Relaxed structures: Ca3Ag3Ga

In Ca3Ag3Ga, one Ga atom in 4 was replaced by Al, Cd or Hg. All runs used one cell of 28 atoms, in which the atoms and the lattice relaxed.

Ca3Ag3Ga (P-1), relaxed in PBEsol:
{"group": "P-1", "cell": {"a": 4.357, "b": 5.899, "c": 14.396, "alpha": 85.02, "beta": 81.34, "gamma": 68.35}, "sites": [["Ag", "2i", 0.362, 0.7338, 0.5412], ["Ag", "2i", 0.3908, 0.1409, 0.0784], ["Ag", "2i", 0.4635, 0.8364, 0.2371], ["Ca", "2i", 0.0289, 0.3284, 0.6135], ["Ca", "2i", 0.1057, 0.711, 0.0781], ["Ca", "2i", 0.247, 0.7398, 0.7659], ["Ga", "2i", 0.2617, 0.0819, 0.3959]]}

Al substituting for Ga in Ca3Ag3Ga (P-1), 1 in 4, relaxed in PBEsol:
28
Lattice="-5.5025 2.1895 0.0316 5.4996 6.5612 -0.0312 -0.5483 -2.1881 -14.1481" pbc="T T T"
Ca 3.4 4.37 -13.06
Ag 0.267 0.002 -13.038
Ca -2.101 2.191 -13.032
Ag 0.265 4.373 -13.042
Ca -4.494 0.003 -10.816
Ag -1.319 0.001 -10.775
Ca 1.007 2.183 -10.839
Ag -1.318 4.372 -10.781
Ca -2.133 2.192 -8.668
Ca 3.348 4.369 -8.721
Ga 0.118 -0.014 -8.513
Ga 0.119 4.389 -8.525
Ag 1.166 2.187 -7.673
Ag 1.207 6.563 -7.668
Ag -1.724 -0.004 -6.463
Ag -1.72 4.38 -6.475
Al -0.634 6.563 -5.692
Ga -0.671 2.187 -5.602
Ca 1.605 4.338 -5.472
Ca -3.889 2.226 -5.435
Ag 0.729 6.566 -3.406
Ag 0.767 2.186 -3.35
Ca -1.559 4.367 -3.289
Ca 3.923 6.572 -3.329
Ca -3.966 2.188 -1.08
Ag -0.831 2.184 -1.096
Ca 1.541 4.376 -1.114
Ag -0.82 6.567 -1.113

Al substituting for Ga in Ca3Ag3Ga (P-1), 1 in 4, relaxed in r2SCAN:
28
Lattice="-5.5295 2.2278 0.0325 5.5255 6.6733 -0.0351 -0.5475 -2.2209 -14.308" pbc="T T T"
Ag 0.264 0.003 -13.184
Ca -2.111 2.232 -13.176
Ca 3.415 4.449 -13.206
Ag 0.263 4.451 -13.192
Ca 1.026 2.221 -10.954
Ca -4.501 0.006 -10.93
Ag -1.307 0.004 -10.889
Ag -1.308 4.449 -10.9
Ca 3.392 4.445 -8.808
Ca -2.116 2.231 -8.748
Ga 0.163 -0.012 -8.621
Ga 0.161 4.467 -8.639
Ag 1.145 2.228 -7.757
Ag 1.185 6.676 -7.747
Ag -1.699 4.462 -6.554
Ag -1.706 -0.006 -6.543
Ga -0.719 2.226 -5.655
Al -0.669 6.679 -5.747
Ca 1.587 4.411 -5.554
Ca -3.934 2.272 -5.515
Ag 0.716 6.683 -3.454
Ag 0.755 2.226 -3.395
Ca 3.929 6.689 -3.379
Ca -1.575 4.444 -3.335
Ca -3.982 2.23 -1.096
Ag -0.829 2.224 -1.11
Ca 1.553 4.45 -1.131
Ag -0.817 6.683 -1.129

Al substituting for Ga in Ca3Ag3Ga (P-1), 1 in 4, relaxed in HSE06:
28
Lattice="-5.5988 2.2612 0.0236 5.5941 6.7714 -0.0272 -0.577 -2.252 -14.4159" pbc="T T T"
Ag 0.246 0.002 -13.281
Ca -2.159 2.267 -13.27
Ag 0.244 4.516 -13.285
Ca 3.438 4.514 -13.291
Ca -4.578 0.005 -11.008
Ag -1.338 0.003 -10.952
Ca 1.018 2.254 -11.026
Ag -1.339 4.513 -10.958
Ca 3.42 4.511 -8.857
Ca -2.159 2.264 -8.807
Ga 0.146 -0.011 -8.658
Ga 0.146 4.534 -8.669
Ag 1.146 2.26 -7.822
Ag 1.189 6.779 -7.813
Ag -1.737 -0.007 -6.584
Ag -1.732 4.527 -6.595
Al -0.688 6.777 -5.819
Ga -0.734 2.26 -5.727
Ca -3.995 2.301 -5.571
Ca 1.598 4.484 -5.607
Ag 0.719 6.782 -3.505
Ag 0.756 2.264 -3.443
Ca -1.6 4.517 -3.376
Ca 3.978 6.786 -3.411
Ca -4.033 2.26 -1.123
Ag -0.839 2.26 -1.125
Ca 1.57 4.521 -1.148
Ag -0.828 6.786 -1.144

Cd substituting for Ga in Ca3Ag3Ga (P-1), 1 in 4, relaxed in PBEsol:
28
Lattice="-5.526 2.1788 0.01 5.5284 6.5423 -0.01 -0.6084 -2.1804 -14.2456" pbc="T T T"
Ag 0.221 0.004 -13.118
Ca -2.152 2.183 -13.12
Ag 0.224 4.355 -13.137
Ca 3.369 4.359 -13.138
Ca -4.567 -0.012 -10.93
Ag -1.377 -0.012 -10.864
Ca 0.962 2.188 -10.92
Ag -1.37 4.368 -10.88
Ca -2.207 2.194 -8.796
Ca 3.321 4.341 -8.766
Ga 0.058 -0.014 -8.599
Ga 0.062 4.372 -8.611
Ag 1.209 6.54 -7.81
Ag 1.09 2.178 -7.718
Ag -1.812 0.101 -6.574
Ag -1.819 4.262 -6.583
Ga -0.677 2.182 -5.583
Cd -0.684 6.541 -5.649
Ca -3.933 2.202 -5.486
Ca 1.579 4.338 -5.521
Ag 0.79 2.189 -3.356
Ca -1.556 4.35 -3.298
Ag 0.838 6.538 -3.301
Ca 3.971 6.557 -3.312
Ca -3.964 2.192 -1.082
Ag -0.813 2.181 -1.094
Ca 1.568 4.349 -1.094
Ag -0.818 6.543 -1.098

Cd substituting for Ga in Ca3Ag3Ga (P-1), 1 in 4, relaxed in r2SCAN:
28
Lattice="-5.5688 2.2008 0.011 5.5743 6.6165 -0.0138 -0.6098 -2.2002 -14.4461" pbc="T T T"
Ag 0.218 0.008 -13.304
Ca -2.172 2.212 -13.304
Ag 0.222 4.407 -13.325
Ca 3.393 4.411 -13.323
Ca -4.594 -0.01 -11.079
Ca 0.981 2.214 -11.069
Ag -1.376 -0.006 -11.021
Ag -1.368 4.417 -11.038
Ca -2.201 2.221 -8.909
Ca 3.368 4.393 -8.889
Ga 0.101 4.425 -8.761
Ga 0.094 -0.014 -8.743
Ag 1.213 6.615 -7.913
Ag 1.081 2.205 -7.821
Ag -1.806 0.106 -6.675
Ag -1.8 4.309 -6.686
Cd -0.707 6.618 -5.72
Ca -3.971 2.237 -5.574
Ga -0.712 2.203 -5.631
Ca 1.572 4.375 -5.614
Ag 0.79 2.212 -3.396
Ag 0.833 6.613 -3.352
Ca 3.993 6.636 -3.362
Ca -1.574 4.396 -3.341
Ca -3.993 2.215 -1.096
Ag -0.815 2.204 -1.106
Ca 1.585 4.398 -1.114
Ag -0.816 6.618 -1.116

Cd substituting for Ga in Ca3Ag3Ga (P-1), 1 in 4, relaxed in HSE06:
28
Lattice="-5.6492 2.2303 0.0077 5.6555 6.7071 -0.01 -0.6279 -2.2311 -14.5566" pbc="T T T"
Ag 0.212 0.005 -13.4
Ca -2.21 2.241 -13.397
Ag 0.217 4.464 -13.423
Ca 3.436 4.469 -13.416
Ca -4.668 -0.014 -11.159
Ag -1.399 -0.011 -11.083
Ca 0.989 2.243 -11.144
Ag -1.391 4.474 -11.104
Ca -2.233 2.248 -8.968
Ca 3.412 4.452 -8.945
Ga 0.091 -0.02 -8.78
Ga 0.087 4.488 -8.803
Ag 1.235 6.7 -7.985
Ag 1.099 2.237 -7.896
Ag -1.848 0.108 -6.712
Ag -1.84 4.367 -6.725
Cd -0.718 6.708 -5.788
Ga -0.719 2.234 -5.7
Ca 1.589 4.437 -5.664
Ca -4.035 2.267 -5.631
Ag 0.796 2.245 -3.443
Ca -1.598 4.458 -3.379
Ag 0.843 6.709 -3.392
Ca 4.051 6.728 -3.396
Ca -4.052 2.248 -1.113
Ag -0.827 2.235 -1.12
Ca 1.606 4.457 -1.129
Ag -0.829 6.712 -1.128

Hg substituting for Ga in Ca3Ag3Ga (P-1), 1 in 4, relaxed in PBEsol:
28
Lattice="-5.51 2.1748 0.0031 5.5101 6.5248 -0.0043 -0.6235 -2.1729 -14.3078" pbc="T T T"
Ag 0.209 0.005 -13.179
Ca -2.157 2.178 -13.178
Ag 0.211 4.35 -13.194
Ca 3.348 4.352 -13.198
Ca -4.564 -0.013 -10.981
Ca 0.947 2.19 -10.972
Ag -1.388 -0.014 -10.925
Ag -1.383 4.367 -10.935
Ca -2.226 2.189 -8.852
Ca 3.304 4.334 -8.784
Ga 0.047 -0.002 -8.673
Ga 0.048 4.356 -8.666
Ag 1.165 6.529 -7.842
Ag 1.062 2.175 -7.741
Ag -1.807 0.119 -6.638
Ag -1.831 4.231 -6.633
Ga -0.684 2.177 -5.596
Ca 1.553 4.362 -5.552
Hg -0.74 6.522 -5.581
Ca -3.95 2.165 -5.525
Ag 0.79 2.186 -3.378
Ca -1.555 4.351 -3.325
Ag 0.877 6.515 -3.27
Ca 3.976 6.526 -3.325
Ca -3.939 2.192 -1.09
Ag -0.799 2.178 -1.106
Ca 1.57 4.332 -1.092
Ag -0.812 6.521 -1.095

Hg substituting for Ga in Ca3Ag3Ga (P-1), 1 in 4, relaxed in r2SCAN:
28
Lattice="-5.5515 2.1953 0.0042 5.5547 6.5941 -0.0084 -0.6243 -2.1906 -14.518" pbc="T T T"
Ag 0.207 0.01 -13.375
Ca -2.176 2.205 -13.372
Ag 0.209 4.399 -13.392
Ca 3.371 4.403 -13.393
Ca -4.59 -0.01 -11.139
Ag -1.385 -0.007 -11.091
Ca 0.966 2.217 -11.129
Ag -1.378 4.413 -11.101
Ca -2.219 2.216 -8.973
Ca 3.351 4.382 -8.911
Ga 0.082 0 -8.825
Ga 0.086 4.406 -8.823
Ag 1.171 6.6 -7.956
Ag 1.052 2.2 -7.846
Ag -1.798 0.125 -6.746
Ag -1.813 4.272 -6.742
Ca -3.988 2.192 -5.618
Ga -0.715 2.197 -5.647
Ca 1.542 4.404 -5.65
Hg -0.773 6.593 -5.644
Ag 0.79 2.208 -3.421
Ca -1.574 4.392 -3.372
Ca 3.999 6.6 -3.376
Ag 0.876 6.584 -3.318
Ca -3.967 2.213 -1.105
Ag -0.8 2.199 -1.12
Ca 1.586 4.378 -1.113
Ag -0.81 6.59 -1.113

Hg substituting for Ga in Ca3Ag3Ga (P-1), 1 in 4, relaxed in HSE06:
28
Lattice="-5.6306 2.2267 0.0027 5.6355 6.6925 -0.0068 -0.6378 -2.2234 -14.6144" pbc="T T T"
Ag 0.205 0.008 -13.458
Ca -2.209 2.236 -13.452
Ag 0.209 4.462 -13.478
Ca 3.418 4.467 -13.473
Ca -4.657 -0.014 -11.206
Ca 0.98 2.249 -11.193
Ag -1.397 4.476 -11.154
Ag -1.402 -0.011 -11.14
Ca -2.244 2.245 -9.019
Ca 3.404 4.449 -8.955
Ga 0.087 -0.003 -8.854
Ga 0.08 4.473 -8.856
Ag 1.192 6.694 -8.017
Ag 1.078 2.236 -7.917
Ag -1.838 0.122 -6.772
Ag -1.85 4.339 -6.769
Ca -4.053 2.224 -5.67
Ga -0.722 2.23 -5.717
Ca 1.56 4.469 -5.694
Hg -0.778 6.689 -5.711
Ag 0.796 2.243 -3.467
Ca -1.598 4.458 -3.408
Ag 0.88 6.688 -3.359
Ca 4.055 6.699 -3.412
Ca -4.026 2.247 -1.121
Ag -0.812 2.232 -1.133
Ca 1.606 4.442 -1.127
Ag -0.824 6.691 -1.125
